Relaxed structures: ZrN

Shear strain was applied to ZrN between [001] and [110]. The strain is the decrease of the right angle between them, in hundredths of a radian. Only the atoms relaxed in the strained cells.

ZrN (Fm-3m), relaxed in optB86b-vdW (VASP):
{"group": "Fm-3m", "cell": {"a": 4.579}, "sites": [["N", "4b", 0, 0, 0.5], ["Zr", "4a", 0, 0, 0]]}

ZrN (Fm-3m), +1.5% shear strain between [001] and [110], relaxed in r2SCAN (VASP):
{"group": "C2/m", "cell": {"a": 5.579, "b": 3.244, "c": 3.244, "beta": 124.69}, "sites": [["N", "2d", 0, 0.5, 0.5], ["Zr", "2a", 0, 0, 0]]}

ZrN (Fm-3m), +1.5% shear strain between [001] and [110], relaxed in PBEsol (ABINIT):
{"group": "C2/m", "cell": {"a": 5.538, "b": 3.22, "c": 3.22, "beta": 124.69}, "sites": [["N", "2d", 0, 0.5, 0.5], ["Zr", "2a", 0, 0, 0]]}

ZrN (Fm-3m), +1.5% shear strain between [001] and [110], relaxed in optB86b-vdW (VASP):
{"group": "C2/m", "cell": {"a": 5.568, "b": 3.238, "c": 3.238, "beta": 124.69}, "sites": [["N", "2d", 0, 0.5, 0.5], ["Zr", "2a", 0, 0, 0]]}

ZrN (Fm-3m), +1.5% shear strain between [001] and [110], relaxed in LDA (SIESTA):
{"group": "C2/m", "cell": {"a": 5.512, "b": 3.205, "c": 3.205, "beta": 124.69}, "sites": [["N", "2d", 0, 0.5, 0.5], ["Zr", "2a", 0, 0, 0]]}

ZrN (Fm-3m), +2.25% shear strain between [001] and [110], relaxed in r2SCAN (VASP):
{"group": "C2/m", "cell": {"a": 5.559, "b": 3.244, "c": 3.244, "beta": 124.4}, "sites": [["N", "2d", 0, 0.5, 0.5], ["Zr", "2a", 0, 0, 0]]}

ZrN (Fm-3m), +2.25% shear strain between [001] and [110], relaxed in PBEsol (ABINIT):
{"group": "C2/m", "cell": {"a": 5.518, "b": 3.22, "c": 3.22, "beta": 124.4}, "sites": [["N", "2d", 0, 0.5, 0.5], ["Zr", "2a", 0, 0, 0]]}

ZrN (Fm-3m), +2.25% shear strain between [001] and [110], relaxed in optB86b-vdW (VASP):
{"group": "C2/m", "cell": {"a": 5.548, "b": 3.238, "c": 3.238, "beta": 124.4}, "sites": [["N", "2d", 0, 0.5, 0.5], ["Zr", "2a", 0, 0, 0]]}

ZrN (Fm-3m), +2.25% shear strain between [001] and [110], relaxed in SCAN (GPAW):
{"group": "C2/m", "cell": {"a": 5.542, "b": 3.234, "c": 3.234, "beta": 124.4}, "sites": [["N", "2d", 0, 0.5, 0.5], ["Zr", "2a", 0, 0, 0]]}

ZrN (Fm-3m), +2.25% shear strain between [001] and [110], relaxed in LDA (SIESTA):
{"group": "C2/m", "cell": {"a": 5.492, "b": 3.205, "c": 3.205, "beta": 124.4}, "sites": [["N", "2d", 0, 0.5, 0.5], ["Zr", "2a", 0, 0, 0]]}
